Tetragonal Cr2ZrCN2 from first principles

This crystal was modelled from Ti2ZrCN2 (I4/mmm; itself made from TiN by substitution) by replacing Ti by Cr.

Method
The geometry is from r2SCAN (VASP, 520 eV cutoff) under symmetry constraints. Values from PBEsol (Quantum ESPRESSO) and the machine-learned potential MACE-MPA-0 follow a separate relaxation.

Computing times, on virtual CPUs of a shared AMD EPYC server
Method | k-points | One run
r2SCAN (VASP) | 12×12×12 | not given
PBEsol (Quantum ESPRESSO) | 12×12×12 | 94 s on 8 CPUs
SCAN (VASP) | 12×12×12 | not given
HSE03 (VASP) | 6×6×6 | not given
MACE-MPA-0 | n/a | under 1 s on 1 CPU
One run is the wall time to compute the 6-atom cell from scratch, at fixed geometry with those k-points, plus any analysis of its bands, orbitals and charges, which differs between methods.

A machine-learned potential finds that this structure, once disturbed, distorts and gains at least 14 meV per atom. r2SCAN tends to overstate a metal's moments. The formation energy's elemental references include diamond-cubic C. The density of states is a broadened average over interpolated bands, and can be 20% or more from the value at the Fermi level itself. The spins were started parallel, and another order may lie lower.

Structure
data_Cr2ZrCN2
_symmetry_space_group_name_H-M 'I4/mmm'
_symmetry_Int_Tables_number 139
_cell_length_a 3.135
_cell_length_b 3.135
_cell_length_c 12.924
_cell_angle_alpha 90
_cell_angle_beta 90
_cell_angle_gamma 90
loop_
_atom_site_label
_atom_site_fract_x
_atom_site_fract_y
_atom_site_fract_z
C1 0 0 0
N1 0 0 0.3256
Cr1 0 0 0.1694
Zr1 0 0 0.5

Properties
Property | r2SCAN | PBEsol | MACE-MPA-0
Formation energy (eV/atom) | −0.760 | −0.547 | −0.494
Spin moment per atom (μB) | 0.98 | 0.80 | n/a
Volume per atom (Å³) | 10.59 | 10.05 | 10.37
Density of states at E_F (states/eV per atom) | 0.15 | 0.63 | n/a

It has no band gap in r2SCAN, and the states at the Fermi level are mainly Cr d.

Stability
At 0 K, MACE-MPA-0 finds it unstable, with imaginary vibration at the zone centre (down to 117i cm⁻¹).